Relaxed structures: Ta3NbO10

In Ta3NbO10, every O atom was replaced by S or Se. Each began in the structure of Ta3NbO10, and the atoms and the lattice relaxed within its symmetry.

Ta3NbO10 (P4mm), unstable to distortion according to a learned potential, relaxed in PBE (VASP):
{"group": "P4mm", "cell": {"a": 5.286, "c": 9.632}, "sites": [["Nb", "1a", 0, 0, 0.1974], ["O", "1a", 0, 0, 0.0003], ["O", "1b", 0.5, 0.5, 0.4996], ["O", "4d", 0.2495, 0.2495, 0.2498], ["O", "4d", 0.2501, 0.2501, 0.7501], ["Ta", "1a", 0, 0, 0.8033], ["Ta", "1b", 0.5, 0.5, 0.3028], ["Ta", "1b", 0.5, 0.5, 0.6972]]}
